Relaxed structures: CoNiSi4

In CoNiSi4, every Co atom was replaced by Fe, Ru or Ir. Each began in the structure of CoNiSi4, and the atoms and the lattice relaxed within its symmetry.

CoNiSi4 (P4/mmm), relaxed in LAK (VASP):
{"group": "P4/mmm", "cell": {"a": 3.796, "c": 5.355}, "sites": [["Co", "1d", 0.5, 0.5, 0.5], ["Ni", "1a", 0, 0, 0], ["Si", "4i", 0, 0.5, 0.2544]]}

FeNiSi4 (P4/mmm), relaxed in PBEsol (VASP):
{"group": "P4/mmm", "cell": {"a": 3.775, "c": 5.363}, "sites": [["Fe", "1d", 0.5, 0.5, 0.5], ["Ni", "1a", 0, 0, 0], ["Si", "4i", 0, 0.5, 0.2556]]}

FeNiSi4 (P4/mmm), relaxed in LAK (VASP):
{"group": "P4/mmm", "cell": {"a": 3.8, "c": 5.399}, "sites": [["Fe", "1d", 0.5, 0.5, 0.5], ["Ni", "1a", 0, 0, 0], ["Si", "4i", 0, 0.5, 0.2563]]}

RuNiSi4 (P4/mmm), relaxed in LAK (VASP):
{"group": "P4/mmm", "cell": {"a": 3.873, "c": 5.661}, "sites": [["Ni", "1a", 0, 0, 0], ["Ru", "1d", 0.5, 0.5, 0.5], ["Si", "4i", 0, 0.5, 0.2357]]}

IrNiSi4 (P4/mmm), relaxed in r2SCAN (VASP):
{"group": "P4/mmm", "cell": {"a": 3.922, "c": 5.509}, "sites": [["Ir", "1d", 0.5, 0.5, 0.5], ["Ni", "1a", 0, 0, 0], ["Si", "4i", 0, 0.5, 0.2362]]}

IrNiSi4 (P4/mmm), relaxed in LDA (Quantum ESPRESSO):
{"group": "P4/mmm", "cell": {"a": 3.894, "c": 5.484}, "sites": [["Ir", "1d", 0.5, 0.5, 0.5], ["Ni", "1a", 0, 0, 0], ["Si", "4i", 0, 0.5, 0.2361]]}

IrNiSi4 (P4/mmm), relaxed in LAK (VASP):
{"group": "P4/mmm", "cell": {"a": 3.951, "c": 5.485}, "sites": [["Ir", "1d", 0.5, 0.5, 0.5], ["Ni", "1a", 0, 0, 0], ["Si", "4i", 0, 0.5, 0.2375]]}
